Relaxed structures: TiPdCuIn

In TiPdCuIn, every Cu atom was replaced by Zn, Pt or Au. Each began in the structure of TiPdCuIn, and the atoms and the lattice relaxed within its symmetry.

TiPdCuIn (F-43m), relaxed in AM05 (VASP):
{"group": "F-43m", "cell": {"a": 6.269}, "sites": [["Cu", "4d", 0.25, 0.25, 0.75], ["In", "4b", 0, 0, 0.5], ["Pd", "4c", 0.25, 0.25, 0.25], ["Ti", "4a", 0, 0, 0]]}

TiPdCuIn (F-43m), relaxed in BEEF-vdW (VASP):
{"group": "F-43m", "cell": {"a": 6.403}, "sites": [["Cu", "4d", 0.25, 0.25, 0.75], ["In", "4b", 0, 0, 0.5], ["Pd", "4c", 0.25, 0.25, 0.25], ["Ti", "4a", 0, 0, 0]]}

TiPdCuIn (F-43m), relaxed in r2SCAN+D3(BJ)-ATM+SOC (our DFT code):
{"group": "F-43m", "cell": {"a": 6.288}, "sites": [["Cu", "4d", 0.25, 0.25, 0.75], ["In", "4b", 0, 0, 0.5], ["Pd", "4c", 0.25, 0.25, 0.25], ["Ti", "4a", 0, 0, 0]]}

TiPdCuIn (F-43m), relaxed in HSE06 (our DFT code):
{"group": "F-43m", "cell": {"a": 6.316}, "sites": [["Cu", "4d", 0.25, 0.25, 0.75], ["In", "4b", 0, 0, 0.5], ["Pd", "4c", 0.25, 0.25, 0.25], ["Ti", "4a", 0, 0, 0]]}

TiPdCuIn (F-43m), relaxed in HISS+SOC (our DFT code):
{"group": "F-43m", "cell": {"a": 6.296}, "sites": [["Cu", "4d", 0.25, 0.25, 0.75], ["In", "4b", 0, 0, 0.5], ["Pd", "4c", 0.25, 0.25, 0.25], ["Ti", "4a", 0, 0, 0]]}

TiPdZnIn (F-43m), relaxed in PBEsol (our DFT code):
{"group": "F-43m", "cell": {"a": 6.359}, "sites": [["In", "4b", 0, 0, 0.5], ["Pd", "4c", 0.25, 0.25, 0.25], ["Ti", "4a", 0, 0, 0], ["Zn", "4d", 0.25, 0.25, 0.75]]}

TiPdZnIn (F-43m), relaxed in AM05 (VASP):
{"group": "F-43m", "cell": {"a": 6.357}, "sites": [["In", "4b", 0, 0, 0.5], ["Pd", "4c", 0.25, 0.25, 0.25], ["Ti", "4a", 0, 0, 0], ["Zn", "4d", 0.25, 0.25, 0.75]]}

TiPdZnIn (F-43m), relaxed in BEEF-vdW (VASP):
{"group": "F-43m", "cell": {"a": 6.495}, "sites": [["In", "4b", 0, 0, 0.5], ["Pd", "4c", 0.25, 0.25, 0.25], ["Ti", "4a", 0, 0, 0], ["Zn", "4d", 0.25, 0.25, 0.75]]}

TiPdZnIn (F-43m), relaxed in r2SCAN+D3(BJ)-ATM+SOC (our DFT code):
{"group": "F-43m", "cell": {"a": 6.375}, "sites": [["In", "4b", 0, 0, 0.5], ["Pd", "4c", 0.25, 0.25, 0.25], ["Ti", "4a", 0, 0, 0], ["Zn", "4d", 0.25, 0.25, 0.75]]}

TiPdZnIn (F-43m), relaxed in HSE06 (our DFT code):
{"group": "F-43m", "cell": {"a": 6.408}, "sites": [["In", "4b", 0, 0, 0.5], ["Pd", "4c", 0.25, 0.25, 0.25], ["Ti", "4a", 0, 0, 0], ["Zn", "4d", 0.25, 0.25, 0.75]]}

TiPdZnIn (F-43m), relaxed in HISS+SOC (our DFT code):
{"group": "F-43m", "cell": {"a": 6.385}, "sites": [["In", "4b", 0, 0, 0.5], ["Pd", "4c", 0.25, 0.25, 0.25], ["Ti", "4a", 0, 0, 0], ["Zn", "4d", 0.25, 0.25, 0.75]]}

TiPdZnIn (F-43m), relaxed in LDA (SIESTA):
{"group": "F-43m", "cell": {"a": 6.306}, "sites": [["In", "4b", 0, 0, 0.5], ["Pd", "4c", 0.25, 0.25, 0.25], ["Ti", "4a", 0, 0, 0], ["Zn", "4d", 0.25, 0.25, 0.75]]}

TiPdPtIn (F-43m), unstable to distortion according to a learned potential, relaxed in PBEsol (our DFT code):
{"group": "F-43m", "cell": {"a": 6.376}, "sites": [["In", "4b", 0, 0, 0.5], ["Pd", "4c", 0.25, 0.25, 0.25], ["Pt", "4d", 0.25, 0.25, 0.75], ["Ti", "4a", 0, 0, 0]]}

TiPdPtIn (F-43m), unstable to distortion according to a learned potential, relaxed in AM05 (VASP):
{"group": "F-43m", "cell": {"a": 6.369}, "sites": [["In", "4b", 0, 0, 0.5], ["Pd", "4c", 0.25, 0.25, 0.25], ["Pt", "4d", 0.25, 0.25, 0.75], ["Ti", "4a", 0, 0, 0]]}

TiPdPtIn (F-43m), unstable to distortion according to a learned potential, relaxed in BEEF-vdW (VASP):
{"group": "F-43m", "cell": {"a": 6.497}, "sites": [["In", "4b", 0, 0, 0.5], ["Pd", "4c", 0.25, 0.25, 0.25], ["Pt", "4d", 0.25, 0.25, 0.75], ["Ti", "4a", 0, 0, 0]]}

TiPdPtIn (F-43m), unstable to distortion according to a learned potential, relaxed in r2SCAN+D3(BJ)-ATM+SOC (our DFT code):
{"group": "F-43m", "cell": {"a": 6.393}, "sites": [["In", "4b", 0, 0, 0.5], ["Pd", "4c", 0.25, 0.25, 0.25], ["Pt", "4d", 0.25, 0.25, 0.75], ["Ti", "4a", 0, 0, 0]]}

TiPdPtIn (F-43m), unstable to distortion according to a learned potential, relaxed in HSE06 (our DFT code):
{"group": "F-43m", "cell": {"a": 6.406}, "sites": [["In", "4b", 0, 0, 0.5], ["Pd", "4c", 0.25, 0.25, 0.25], ["Pt", "4d", 0.25, 0.25, 0.75], ["Ti", "4a", 0, 0, 0]]}

TiPdPtIn (F-43m), unstable to distortion according to a learned potential, relaxed in HISS+SOC (our DFT code):
{"group": "F-43m", "cell": {"a": 6.382}, "sites": [["In", "4b", 0, 0, 0.5], ["Pd", "4c", 0.25, 0.25, 0.25], ["Pt", "4d", 0.25, 0.25, 0.75], ["Ti", "4a", 0, 0, 0]]}

TiPdPtIn (F-43m), unstable to distortion according to a learned potential, relaxed in LDA (SIESTA):
{"group": "F-43m", "cell": {"a": 6.332}, "sites": [["In", "4b", 0, 0, 0.5], ["Pd", "4c", 0.25, 0.25, 0.25], ["Pt", "4d", 0.25, 0.25, 0.75], ["Ti", "4a", 0, 0, 0]]}

TiPdAuIn (F-43m), relaxed in PBEsol (our DFT code):
{"group": "F-43m", "cell": {"a": 6.459}, "sites": [["Au", "4d", 0.25, 0.25, 0.75], ["In", "4b", 0, 0, 0.5], ["Pd", "4c", 0.25, 0.25, 0.25], ["Ti", "4a", 0, 0, 0]]}

TiPdAuIn (F-43m), relaxed in AM05 (VASP):
{"group": "F-43m", "cell": {"a": 6.453}, "sites": [["Au", "4d", 0.25, 0.25, 0.75], ["In", "4b", 0, 0, 0.5], ["Pd", "4c", 0.25, 0.25, 0.25], ["Ti", "4a", 0, 0, 0]]}

TiPdAuIn (F-43m), relaxed in BEEF-vdW (VASP):
{"group": "F-43m", "cell": {"a": 6.597}, "sites": [["Au", "4d", 0.25, 0.25, 0.75], ["In", "4b", 0, 0, 0.5], ["Pd", "4c", 0.25, 0.25, 0.25], ["Ti", "4a", 0, 0, 0]]}

TiPdAuIn (F-43m), relaxed in r2SCAN+D3(BJ)-ATM+SOC (our DFT code):
{"group": "F-43m", "cell": {"a": 6.475}, "sites": [["Au", "4d", 0.25, 0.25, 0.75], ["In", "4b", 0, 0, 0.5], ["Pd", "4c", 0.25, 0.25, 0.25], ["Ti", "4a", 0, 0, 0]]}

TiPdAuIn (F-43m), relaxed in HSE06 (our DFT code):
{"group": "F-43m", "cell": {"a": 6.497}, "sites": [["Au", "4d", 0.25, 0.25, 0.75], ["In", "4b", 0, 0, 0.5], ["Pd", "4c", 0.25, 0.25, 0.25], ["Ti", "4a", 0, 0, 0]]}

TiPdAuIn (F-43m), relaxed in HISS+SOC (our DFT code):
{"group": "F-43m", "cell": {"a": 6.47}, "sites": [["Au", "4d", 0.25, 0.25, 0.75], ["In", "4b", 0, 0, 0.5], ["Pd", "4c", 0.25, 0.25, 0.25], ["Ti", "4a", 0, 0, 0]]}

TiPdAuIn (F-43m), relaxed in LDA (SIESTA):
{"group": "F-43m", "cell": {"a": 6.415}, "sites": [["Au", "4d", 0.25, 0.25, 0.75], ["In", "4b", 0, 0, 0.5], ["Pd", "4c", 0.25, 0.25, 0.25], ["Ti", "4a", 0, 0, 0]]}

TiPdAuIn (F-43m), held on the lattice of TiPdCuIn, relaxed in r2SCAN (our DFT code):
{"group": "F-43m", "cell": {"a": 6.31}, "sites": [["Au", "4d", 0.25, 0.25, 0.75], ["In", "4b", 0, 0, 0.5], ["Pd", "4c", 0.25, 0.25, 0.25], ["Ti", "4a", 0, 0, 0]]}

TiPdAuIn (F-43m), held on the lattice of TiPdCuIn, relaxed in PBEsol (our DFT code):
{"group": "F-43m", "cell": {"a": 6.272}, "sites": [["Au", "4d", 0.25, 0.25, 0.75], ["In", "4b", 0, 0, 0.5], ["Pd", "4c", 0.25, 0.25, 0.25], ["Ti", "4a", 0, 0, 0]]}

TiPdAuIn (F-43m), held on the lattice of TiPdCuIn, relaxed in AM05 (VASP):
{"group": "F-43m", "cell": {"a": 6.269}, "sites": [["Au", "4d", 0.25, 0.25, 0.75], ["In", "4b", 0, 0, 0.5], ["Pd", "4c", 0.25, 0.25, 0.25], ["Ti", "4a", 0, 0, 0]]}

TiPdAuIn (F-43m), held on the lattice of TiPdCuIn, relaxed in BEEF-vdW (VASP):
{"group": "F-43m", "cell": {"a": 6.403}, "sites": [["Au", "4d", 0.25, 0.25, 0.75], ["In", "4b", 0, 0, 0.5], ["Pd", "4c", 0.25, 0.25, 0.25], ["Ti", "4a", 0, 0, 0]]}

TiPdAuIn (F-43m), held on the lattice of TiPdCuIn, relaxed in r2SCAN+D3(BJ)-ATM+SOC (our DFT code):
{"group": "F-43m", "cell": {"a": 6.288}, "sites": [["Au", "4d", 0.25, 0.25, 0.75], ["In", "4b", 0, 0, 0.5], ["Pd", "4c", 0.25, 0.25, 0.25], ["Ti", "4a", 0, 0, 0]]}

TiPdAuIn (F-43m), held on the lattice of TiPdCuIn, relaxed in HSE06 (our DFT code):
{"group": "F-43m", "cell": {"a": 6.316}, "sites": [["Au", "4d", 0.25, 0.25, 0.75], ["In", "4b", 0, 0, 0.5], ["Pd", "4c", 0.25, 0.25, 0.25], ["Ti", "4a", 0, 0, 0]]}

TiPdAuIn (F-43m), held on the lattice of TiPdCuIn, relaxed in HISS+SOC (our DFT code):
{"group": "F-43m", "cell": {"a": 6.296}, "sites": [["Au", "4d", 0.25, 0.25, 0.75], ["In", "4b", 0, 0, 0.5], ["Pd", "4c", 0.25, 0.25, 0.25], ["Ti", "4a", 0, 0, 0]]}

TiPdAuIn (F-43m), held on the lattice of TiPdCuIn, relaxed in LDA (SIESTA):
{"group": "F-43m", "cell": {"a": 6.217}, "sites": [["Au", "4d", 0.25, 0.25, 0.75], ["In", "4b", 0, 0, 0.5], ["Pd", "4c", 0.25, 0.25, 0.25], ["Ti", "4a", 0, 0, 0]]}
